Relaxed structures: In4Ga3PAs6

A uniaxial stress strained In4Ga3PAs6 along [0001]. Positive strain is tensile. Indices refer to the conventional cell of the ordered crystal (R3m). The atoms and the rest of the lattice relaxed, so that the only stress is the imposed one.

In4Ga3PAs6 (R3m), relaxed in r2SCAN (VASP):
{"group": "R3m", "cell": {"a": 4.167, "c": 71.612}, "sites": [["As", "3a", 0, 0, 0.0004], ["As", "3a", 0, 0, 0.143], ["As", "3a", 0, 0, 0.2833], ["As", "3a", 0, 0, 0.4316], ["As", "3a", 0, 0, 0.5718], ["As", "3a", 0, 0, 0.8547], ["Ga", "3a", 0, 0, 0.1774], ["Ga", "3a", 0, 0, 0.4657], ["Ga", "3a", 0, 0, 0.606], ["In", "3a", 0, 0, 0.0371], ["In", "3a", 0, 0, 0.3202], ["In", "3a", 0, 0, 0.7514], ["In", "3a", 0, 0, 0.8916], ["P", "3a", 0, 0, 0.7158]]}

In4Ga3PAs6 (R3m), relaxed in PBEsol (SIESTA):
{"group": "R3m", "cell": {"a": 4.184, "c": 71.897}, "sites": [["As", "3a", 0, 0, 0.0004], ["As", "3a", 0, 0, 0.143], ["As", "3a", 0, 0, 0.2833], ["As", "3a", 0, 0, 0.4314], ["As", "3a", 0, 0, 0.5718], ["As", "3a", 0, 0, 0.8547], ["Ga", "3a", 0, 0, 0.1775], ["Ga", "3a", 0, 0, 0.4657], ["Ga", "3a", 0, 0, 0.6061], ["In", "3a", 0, 0, 0.0372], ["In", "3a", 0, 0, 0.3202], ["In", "3a", 0, 0, 0.7513], ["In", "3a", 0, 0, 0.8916], ["P", "3a", 0, 0, 0.7157]]}

In4Ga3PAs6 (R3m), -0.5% uniaxial strain along [0001], relaxed in PBE (VASP):
{"group": "R3m", "cell": {"a": 4.227, "c": 72.177}, "sites": [["As", "3a", 0, 0, 0.1453], ["As", "3a", 0, 0, 0.4283], ["As", "3a", 0, 0, 0.5687], ["As", "3a", 0, 0, 0.7167], ["As", "3a", 0, 0, 0.8571], ["As", "3a", 0, 0, 0.9996], ["Ga", "3a", 0, 0, 0.3939], ["Ga", "3a", 0, 0, 0.5343], ["Ga", "3a", 0, 0, 0.8226], ["In", "3a", 0, 0, 0.1083], ["In", "3a", 0, 0, 0.2487], ["In", "3a", 0, 0, 0.6797], ["In", "3a", 0, 0, 0.9627], ["P", "3a", 0, 0, 0.2843]]}

In4Ga3PAs6 (R3m), -0.5% uniaxial strain along [0001], relaxed in r2SCAN (VASP):
{"group": "R3m", "cell": {"a": 4.171, "c": 71.25}, "sites": [["As", "3a", 0, 0, 0.0004], ["As", "3a", 0, 0, 0.143], ["As", "3a", 0, 0, 0.2832], ["As", "3a", 0, 0, 0.4315], ["As", "3a", 0, 0, 0.5718], ["As", "3a", 0, 0, 0.8547], ["Ga", "3a", 0, 0, 0.1774], ["Ga", "3a", 0, 0, 0.4658], ["Ga", "3a", 0, 0, 0.6061], ["In", "3a", 0, 0, 0.0372], ["In", "3a", 0, 0, 0.3202], ["In", "3a", 0, 0, 0.7514], ["In", "3a", 0, 0, 0.8917], ["P", "3a", 0, 0, 0.7158]]}

In4Ga3PAs6 (R3m), -0.5% uniaxial strain along [0001], relaxed in PBEsol (SIESTA):
{"group": "R3m", "cell": {"a": 4.189, "c": 71.541}, "sites": [["As", "3a", 0, 0, 0.0004], ["As", "3a", 0, 0, 0.1429], ["As", "3a", 0, 0, 0.2833], ["As", "3a", 0, 0, 0.4314], ["As", "3a", 0, 0, 0.5717], ["As", "3a", 0, 0, 0.8547], ["Ga", "3a", 0, 0, 0.1775], ["Ga", "3a", 0, 0, 0.4658], ["Ga", "3a", 0, 0, 0.6061], ["In", "3a", 0, 0, 0.0372], ["In", "3a", 0, 0, 0.3203], ["In", "3a", 0, 0, 0.7513], ["In", "3a", 0, 0, 0.8916], ["P", "3a", 0, 0, 0.7157]]}

In4Ga3PAs6 (R3m), -1% uniaxial strain along [0001], relaxed in PBE (VASP):
{"group": "R3m", "cell": {"a": 4.231, "c": 71.815}, "sites": [["As", "3a", 0, 0, 0.1453], ["As", "3a", 0, 0, 0.4283], ["As", "3a", 0, 0, 0.5687], ["As", "3a", 0, 0, 0.7167], ["As", "3a", 0, 0, 0.8571], ["As", "3a", 0, 0, 0.9996], ["Ga", "3a", 0, 0, 0.3938], ["Ga", "3a", 0, 0, 0.5343], ["Ga", "3a", 0, 0, 0.8225], ["In", "3a", 0, 0, 0.1083], ["In", "3a", 0, 0, 0.2487], ["In", "3a", 0, 0, 0.6796], ["In", "3a", 0, 0, 0.9627], ["P", "3a", 0, 0, 0.2844]]}

In4Ga3PAs6 (R3m), -1% uniaxial strain along [0001], relaxed in r2SCAN (VASP):
{"group": "R3m", "cell": {"a": 4.176, "c": 70.892}, "sites": [["As", "3a", 0, 0, 0.0003], ["As", "3a", 0, 0, 0.1429], ["As", "3a", 0, 0, 0.2832], ["As", "3a", 0, 0, 0.4315], ["As", "3a", 0, 0, 0.5717], ["As", "3a", 0, 0, 0.8546], ["Ga", "3a", 0, 0, 0.1775], ["Ga", "3a", 0, 0, 0.4658], ["Ga", "3a", 0, 0, 0.6061], ["In", "3a", 0, 0, 0.0373], ["In", "3a", 0, 0, 0.3203], ["In", "3a", 0, 0, 0.7515], ["In", "3a", 0, 0, 0.8917], ["P", "3a", 0, 0, 0.7157]]}

In4Ga3PAs6 (R3m), -1% uniaxial strain along [0001], relaxed in PBEsol (SIESTA):
{"group": "R3m", "cell": {"a": 4.194, "c": 71.181}, "sites": [["As", "3a", 0, 0, 0.1454], ["As", "3a", 0, 0, 0.4283], ["As", "3a", 0, 0, 0.5687], ["As", "3a", 0, 0, 0.7168], ["As", "3a", 0, 0, 0.8571], ["As", "3a", 0, 0, 0.9997], ["Ga", "3a", 0, 0, 0.3938], ["Ga", "3a", 0, 0, 0.5342], ["Ga", "3a", 0, 0, 0.8224], ["In", "3a", 0, 0, 0.1083], ["In", "3a", 0, 0, 0.2486], ["In", "3a", 0, 0, 0.6797], ["In", "3a", 0, 0, 0.9627], ["P", "3a", 0, 0, 0.2844]]}

In4Ga3PAs6 (R3m), -1.5% uniaxial strain along [0001], relaxed in PBE (VASP):
{"group": "R3m", "cell": {"a": 4.236, "c": 71.452}, "sites": [["As", "3a", 0, 0, 0.0003], ["As", "3a", 0, 0, 0.1429], ["As", "3a", 0, 0, 0.2832], ["As", "3a", 0, 0, 0.4312], ["As", "3a", 0, 0, 0.5717], ["As", "3a", 0, 0, 0.8546], ["Ga", "3a", 0, 0, 0.1775], ["Ga", "3a", 0, 0, 0.4658], ["Ga", "3a", 0, 0, 0.6062], ["In", "3a", 0, 0, 0.0374], ["In", "3a", 0, 0, 0.3204], ["In", "3a", 0, 0, 0.7514], ["In", "3a", 0, 0, 0.8918], ["P", "3a", 0, 0, 0.7156]]}

In4Ga3PAs6 (R3m), -1.5% uniaxial strain along [0001], relaxed in r2SCAN (VASP):
{"group": "R3m", "cell": {"a": 4.181, "c": 70.534}, "sites": [["As", "3a", 0, 0, 0.0003], ["As", "3a", 0, 0, 0.1429], ["As", "3a", 0, 0, 0.2831], ["As", "3a", 0, 0, 0.4314], ["As", "3a", 0, 0, 0.5717], ["As", "3a", 0, 0, 0.8546], ["Ga", "3a", 0, 0, 0.1775], ["Ga", "3a", 0, 0, 0.4658], ["Ga", "3a", 0, 0, 0.6061], ["In", "3a", 0, 0, 0.0373], ["In", "3a", 0, 0, 0.3203], ["In", "3a", 0, 0, 0.7515], ["In", "3a", 0, 0, 0.8918], ["P", "3a", 0, 0, 0.7157]]}

In4Ga3PAs6 (R3m), -1.5% uniaxial strain along [0001], relaxed in PBEsol (SIESTA):
{"group": "R3m", "cell": {"a": 4.199, "c": 70.822}, "sites": [["As", "3a", 0, 0, 0.0003], ["As", "3a", 0, 0, 0.1429], ["As", "3a", 0, 0, 0.2832], ["As", "3a", 0, 0, 0.4313], ["As", "3a", 0, 0, 0.5716], ["As", "3a", 0, 0, 0.8546], ["Ga", "3a", 0, 0, 0.1776], ["Ga", "3a", 0, 0, 0.4659], ["Ga", "3a", 0, 0, 0.6062], ["In", "3a", 0, 0, 0.0373], ["In", "3a", 0, 0, 0.3204], ["In", "3a", 0, 0, 0.7514], ["In", "3a", 0, 0, 0.8918], ["P", "3a", 0, 0, 0.7156]]}

In4Ga3PAs6 (R3m), -1.5% uniaxial strain along [0001], other dimensions held, relaxed in PBE (VASP):
{"group": "R3m", "cell": {"a": 4.222, "c": 71.452}, "sites": [["As", "3a", 0, 0, 0.1454], ["As", "3a", 0, 0, 0.4283], ["As", "3a", 0, 0, 0.5687], ["As", "3a", 0, 0, 0.7168], ["As", "3a", 0, 0, 0.8571], ["As", "3a", 0, 0, 0.9997], ["Ga", "3a", 0, 0, 0.3938], ["Ga", "3a", 0, 0, 0.5342], ["Ga", "3a", 0, 0, 0.8225], ["In", "3a", 0, 0, 0.1083], ["In", "3a", 0, 0, 0.2486], ["In", "3a", 0, 0, 0.6796], ["In", "3a", 0, 0, 0.9627], ["P", "3a", 0, 0, 0.2844]]}

In4Ga3PAs6 (R3m), -1.5% uniaxial strain along [0001], other dimensions held, relaxed in r2SCAN (VASP):
{"group": "R3m", "cell": {"a": 4.166, "c": 70.534}, "sites": [["As", "3a", 0, 0, 0.0003], ["As", "3a", 0, 0, 0.1429], ["As", "3a", 0, 0, 0.2831], ["As", "3a", 0, 0, 0.4315], ["As", "3a", 0, 0, 0.5717], ["As", "3a", 0, 0, 0.8546], ["Ga", "3a", 0, 0, 0.1775], ["Ga", "3a", 0, 0, 0.4658], ["Ga", "3a", 0, 0, 0.6061], ["In", "3a", 0, 0, 0.0373], ["In", "3a", 0, 0, 0.3203], ["In", "3a", 0, 0, 0.7515], ["In", "3a", 0, 0, 0.8917], ["P", "3a", 0, 0, 0.7157]]}

In4Ga3PAs6 (R3m), -1.5% uniaxial strain along [0001], other dimensions held, relaxed in PBEsol (SIESTA):
{"group": "R3m", "cell": {"a": 4.185, "c": 70.822}, "sites": [["As", "3a", 0, 0, 0.0003], ["As", "3a", 0, 0, 0.1429], ["As", "3a", 0, 0, 0.2832], ["As", "3a", 0, 0, 0.4313], ["As", "3a", 0, 0, 0.5717], ["As", "3a", 0, 0, 0.8546], ["Ga", "3a", 0, 0, 0.1776], ["Ga", "3a", 0, 0, 0.4659], ["Ga", "3a", 0, 0, 0.6062], ["In", "3a", 0, 0, 0.0373], ["In", "3a", 0, 0, 0.3203], ["In", "3a", 0, 0, 0.7514], ["In", "3a", 0, 0, 0.8917], ["P", "3a", 0, 0, 0.7156]]}
